Relaxed structures: CsK4H5

In CsK4H5, a fraction x of the K atoms was replaced by Na. Every composition used one cell of 10 atoms with 4 of these sites, and the atoms and the lattice relaxed.

CsK4H5 (C2/m), relaxed in LDA (CP2K):
{"group": "C2/m", "cell": {"a": 12.985, "b": 3.903, "c": 9.67, "beta": 119.26}, "sites": [["Cs", "2a", 0, 0, 0], ["H", "2c", 0, 0, 0.5], ["H", "4i", 0.1149, 0.5, 0.8797], ["H", "4i", 0.2081, 0, 0.3213], ["K", "4i", 0.0991, 0.5, 0.4074], ["K", "4i", 0.1999, 0, 0.7912]]}

CsK3NaH5 (Cm), unstable to distortion according to a learned potential, relaxed in PBEsol (our DFT code):
{"group": "Cm", "cell": {"a": 13.181, "b": 3.878, "c": 9.884, "beta": 118.03}, "sites": [["Cs", "2a", 0.004, 0, 0.0061], ["H", "2a", 0.0933, 0.5, 0.866], ["H", "2a", 0.2162, 0, 0.3059], ["H", "2a", 0.2919, 0.5, 0.6873], ["H", "2a", 0.38, 0, 0.1273], ["H", "2a", 0.4906, 0.5, 0.4774], ["K", "2a", 0.1027, 0.5, 0.4048], ["K", "2a", 0.2001, 0, 0.8026], ["K", "2a", 0.3986, 0, 0.5896], ["Na", "2a", 0.3226, 0.5, 0.2329]]}

CsK3NaH5 (Cm), unstable to distortion according to a learned potential, relaxed in LDA (CP2K):
{"group": "Cm", "cell": {"a": 12.763, "b": 3.725, "c": 9.571, "beta": 116.87}, "sites": [["Cs", "2a", 0.4893, 0.5, 0.9859], ["H", "2a", 0.0136, 0, 0.5359], ["H", "2a", 0.1408, 0.5, 0.8845], ["H", "2a", 0.2059, 0, 0.3111], ["H", "2a", 0.2844, 0.5, 0.6787], ["H", "2a", 0.4111, 0, 0.1531], ["K", "2a", 0.0998, 0.5, 0.4111], ["K", "2a", 0.2915, 0.5, 0.1897], ["K", "2a", 0.3893, 0, 0.5817], ["Na", "2a", 0.1744, 0, 0.7682]]}

CsK2Na2H5 (C2/m), relaxed in LDA (CP2K) (doubtful: it relaxed to a cell whose proportions differ from the given one's by over 8%):
{"group": "C2/m", "cell": {"a": 12.656, "b": 3.608, "c": 9.221, "beta": 118.61}, "sites": [["Cs", "2a", 0, 0, 0], ["H", "2c", 0, 0, 0.5], ["H", "4i", 0.1248, 0.5, 0.8748], ["H", "4i", 0.2179, 0, 0.3101], ["K", "4i", 0.1011, 0.5, 0.4084], ["Na", "4i", 0.193, 0, 0.7975]]}

CsKNa3H5 (Cm), relaxed in PBEsol (our DFT code):
{"group": "Cm", "cell": {"a": 12.103, "b": 3.605, "c": 9.879, "beta": 114.98}, "sites": [["Cs", "2a", 0.4968, 0.5, 0.0027], ["H", "2a", 0.0102, 0, 0.4924], ["H", "2a", 0.1022, 0.5, 0.8427], ["H", "2a", 0.2083, 0, 0.3155], ["H", "2a", 0.2716, 0.5, 0.6749], ["H", "2a", 0.4158, 0, 0.184], ["K", "2a", 0.393, 0, 0.5894], ["Na", "2a", 0.1001, 0.5, 0.4047], ["Na", "2a", 0.1679, 0, 0.7375], ["Na", "2a", 0.3341, 0.5, 0.256]]}

CsKNa3H5 (Cm), relaxed in LDA (CP2K):
{"group": "Cm", "cell": {"a": 11.771, "b": 3.508, "c": 9.43, "beta": 116.96}, "sites": [["Cs", "2a", 0.492, 0.5, 0.9982], ["H", "2a", 0.0092, 0, 0.4955], ["H", "2a", 0.1198, 0.5, 0.8531], ["H", "2a", 0.2037, 0, 0.3203], ["H", "2a", 0.272, 0.5, 0.6657], ["H", "2a", 0.4078, 0, 0.1817], ["K", "2a", 0.3951, 0, 0.5902], ["Na", "2a", 0.1001, 0.5, 0.407], ["Na", "2a", 0.1744, 0, 0.7455], ["Na", "2a", 0.3258, 0.5, 0.2428]]}

CsNa4H5 (C2/m), relaxed in PBEsol (our DFT code):
{"group": "C2/m", "cell": {"a": 11.393, "b": 3.516, "c": 9.811, "beta": 113.94}, "sites": [["Cs", "2a", 0, 0, 0], ["H", "2c", 0, 0, 0.5], ["H", "4i", 0.0861, 0.5, 0.8155], ["H", "4i", 0.2151, 0, 0.3355], ["Na", "4i", 0.1061, 0.5, 0.4107], ["Na", "4i", 0.1636, 0, 0.7256]]}

CsNa4H5 (C2/m), relaxed in LDA (CP2K):
{"group": "C2/m", "cell": {"a": 10.96, "b": 3.421, "c": 9.529, "beta": 115.89}, "sites": [["Cs", "2a", 0, 0, 0], ["H", "2c", 0, 0, 0.5], ["H", "4i", 0.0984, 0.5, 0.8182], ["H", "4i", 0.2113, 0, 0.341], ["Na", "4i", 0.104, 0.5, 0.4077], ["Na", "4i", 0.1705, 0, 0.7282]]}
